Computed properties of Zr2Ti2C3 (C2/m)

The starting structure is a calculated one from the Alexandria database (agm003304312).

r2SCAN: meta-GGA DFT (VASP), gave the structure
PBEsol: plane-wave DFT (GPAW), relaxed for itself
PET-OMAD-S: machine-learned potential, relaxed for itself

Computing times, on virtual CPUs of a shared Intel Xeon server
Method | k-points | One run
r2SCAN (VASP) | 13×13×8 | not given
r2SCAN (GPAW) | 13×13×8 | 16 min on 8 CPUs
PBEsol (GPAW) | 13×13×8 | 4.9 min on 8 CPUs
SCAN+rVV10 (VASP) | 13×13×8 | not given
PET-OMAD-S | n/a | under 1 s on 1 CPU
PBEsol+DMFT (w2dynamics) | 12×6×12 | not given
One run is the wall time to compute the 7-atom cell from scratch, at fixed geometry with those k-points, plus any analysis of its bands, orbitals and charges, which differs between methods. DMFT's k-points and times are for primitive cells, which can have fewer atoms, and one run covers its bands and all the iterations of its loop.

The formation energy's elemental references include diamond-cubic C. The density of states is a broadened average over interpolated bands, and can be 20% or more from the value at the Fermi level itself. The k-mesh alone can make changes of about 3% in the density of states, so its trend here is hardly resolved.

Property | Method and value
Formation energy (eV/atom) | r2SCAN gives −0.985, PBEsol gives −0.873, PET-OMAD-S gives −0.884
Volume per atom (Å³) | r2SCAN gives 13.42, PBEsol gives 13.05, PET-OMAD-S gives 13.13
Bulk modulus (GPa) | PET-OMAD-S gives 166
Density of states at E_F (states/eV per atom) | r2SCAN gives 0.39, PBEsol gives 0.43

It has no band gap in r2SCAN, and the states at the Fermi level are mainly Ti d and Zr d. Dynamical mean-field theory (PBEsol+DMFT in w2dynamics; U = 3.7 eV and J = 0.57 eV on Ti d) describes the paramagnet at 600 K. Such results depend on U and J. The paramagnet is a Fermi liquid. It has a mass enhancement of 1.1 and no large unscreened d moment.

At 0 K, PET-OMAD-S finds no imaginary vibration in a supercell of 56 atoms.

Monoclinic, C2/m (No. 12), with a = 10.861 Å, b = 3.258 Å, c = 5.481 Å, β = 104.4°
C 2a (0, 0, 0), 4i (0.2503, 0, 0.737)
Ti 4i (0.1435, 0, 0.353)
Zr 4i (0.3814, 0, 0.136)